Relaxed structures: Sr2GeO4

In Sr2GeO4, every Sr atom was replaced by Ca or Ba. Each began in the structure of Sr2GeO4, and the atoms and the lattice relaxed within its symmetry.

Sr2GeO4 (Ama2), relaxed in r2SCAN+D3(BJ)-ATM (our DFT code) (doubtful: the result may have an error that comes from the set-up or the analysis):
{"group": "Ama2", "cell": {"a": 7.891, "b": 9.273, "c": 5.873}, "sites": [["Ge", "4b", 0.25, 0.3042, 0.0045], ["O", "4b", 0.25, 0.1295, 0.8895], ["O", "4b", 0.25, 0.4312, 0.7793], ["O", "8c", 0.0711, 0.3133, 0.1838], ["Sr", "4a", 0, 0, 0.999], ["Sr", "4b", 0.25, 0.1705, 0.4951]]}

Sr2GeO4 (Ama2), relaxed in mBEEF (VASP) (doubtful: the result may have an error that comes from the set-up or the analysis):
{"group": "Ama2", "cell": {"a": 7.975, "b": 9.46, "c": 5.898}, "sites": [["Ge", "4b", 0.25, 0.3057, 0.0043], ["O", "4b", 0.25, 0.1339, 0.8929], ["O", "4b", 0.25, 0.4308, 0.7816], ["O", "8c", 0.0744, 0.3163, 0.1843], ["Sr", "4a", 0, 0, 0.9932], ["Sr", "4b", 0.25, 0.1698, 0.4945]]}

Sr2GeO4 (Ama2), relaxed in vdW-DF-cx (SIESTA) (doubtful: the result may have an error that comes from the set-up or the analysis):
{"group": "Ama2", "cell": {"a": 7.953, "b": 9.059, "c": 5.962}, "sites": [["Ge", "4b", 0.25, 0.297, 0.0039], ["O", "4b", 0.25, 0.1165, 0.8784], ["O", "4b", 0.25, 0.4315, 0.7789], ["O", "8c", 0.0676, 0.2994, 0.184], ["Sr", "4a", 0, 0, 0.011], ["Sr", "4b", 0.25, 0.1718, 0.4946]]}

Ca2GeO4 (Ama2), relaxed in vdW-DF-cx (SIESTA) (doubtful: the result may have an error that comes from the set-up or the analysis):
{"group": "Ama2", "cell": {"a": 7.606, "b": 8.529, "c": 5.745}, "sites": [["Ca", "4a", 0, 0, 0.0181], ["Ca", "4b", 0.25, 0.175, 0.4945], ["Ge", "4b", 0.25, 0.2874, 0.0006], ["O", "4b", 0.25, 0.0964, 0.86], ["O", "4b", 0.25, 0.4379, 0.7811], ["O", "8c", 0.0618, 0.2789, 0.1903]]}

Ba2GeO4 (Ama2), relaxed in r2SCAN+D3(BJ)-ATM (our DFT code) (doubtful: the result may have an error that comes from the set-up or the analysis):
{"group": "Ama2", "cell": {"a": 8.177, "b": 10.026, "c": 6.073}, "sites": [["Ba", "4a", 0, 0, 0.0009], ["Ba", "4b", 0.25, 0.166, 0.4952], ["Ge", "4b", 0.25, 0.3126, 0.0052], ["O", "4b", 0.25, 0.1468, 0.9093], ["O", "4b", 0.25, 0.4229, 0.7773], ["O", "8c", 0.0757, 0.3301, 0.1736]]}

Ba2GeO4 (Ama2), relaxed in mBEEF (VASP) (doubtful: the result may have an error that comes from the set-up or the analysis):
{"group": "Ama2", "cell": {"a": 8.256, "b": 10.151, "c": 6.09}, "sites": [["Ba", "4a", 0, 0, 0.9952], ["Ba", "4b", 0.25, 0.1664, 0.4963], ["Ge", "4b", 0.25, 0.3142, 0.0047], ["O", "4b", 0.25, 0.1503, 0.9094], ["O", "4b", 0.25, 0.4249, 0.7805], ["O", "8c", 0.0787, 0.3315, 0.1745]]}

Ba2GeO4 (Ama2), relaxed in vdW-DF-cx (SIESTA) (doubtful: the result may have an error that comes from the set-up or the analysis):
{"group": "Ama2", "cell": {"a": 8.232, "b": 9.821, "c": 6.138}, "sites": [["Ba", "4a", 0, 0, 0.0066], ["Ba", "4b", 0.25, 0.1666, 0.4935], ["Ge", "4b", 0.25, 0.3086, 0.0054], ["O", "4b", 0.25, 0.1379, 0.899], ["O", "4b", 0.25, 0.4253, 0.7765], ["O", "8c", 0.0729, 0.321, 0.177]]}

Ba2GeO4 (Ama2), held on the lattice of Sr2GeO4, relaxed in r2SCAN (our DFT code) (doubtful: the result may have an error that comes from the set-up or the analysis):
{"group": "Ama2", "cell": {"a": 7.916, "b": 9.329, "c": 5.881}, "sites": [["Ba", "4a", 0, 0, 0.0187], ["Ba", "4b", 0.25, 0.1647, 0.4916], ["Ge", "4b", 0.25, 0.3083, 0.006], ["O", "4b", 0.25, 0.1349, 0.9], ["O", "4b", 0.25, 0.4218, 0.7721], ["O", "8c", 0.0691, 0.3244, 0.1733]]}

Ba2GeO4 (Ama2), held on the lattice of Sr2GeO4, relaxed in PBEsol (our DFT code) (doubtful: the result may have an error that comes from the set-up or the analysis):
{"group": "Ama2", "cell": {"a": 7.873, "b": 9.294, "c": 5.85}, "sites": [["Ba", "4a", 0, 0, 0.0179], ["Ba", "4b", 0.25, 0.1655, 0.4908], ["Ge", "4b", 0.25, 0.3081, 0.0062], ["O", "4b", 0.25, 0.1335, 0.8973], ["O", "4b", 0.25, 0.4237, 0.7711], ["O", "8c", 0.0672, 0.323, 0.1758]]}

Ba2GeO4 (Ama2), held on the lattice of Sr2GeO4, relaxed in vdW-DF-cx (SIESTA) (doubtful: the result may have an error that comes from the set-up or the analysis):
{"group": "Ama2", "cell": {"a": 7.954, "b": 9.057, "c": 5.963}, "sites": [["Ba", "4a", 0, 0, 0.0252], ["Ba", "4b", 0.25, 0.167, 0.492], ["Ge", "4b", 0.25, 0.3044, 0.0069], ["O", "4b", 0.25, 0.1252, 0.8896], ["O", "4b", 0.25, 0.4234, 0.7714], ["O", "8c", 0.0656, 0.3171, 0.1749]]}
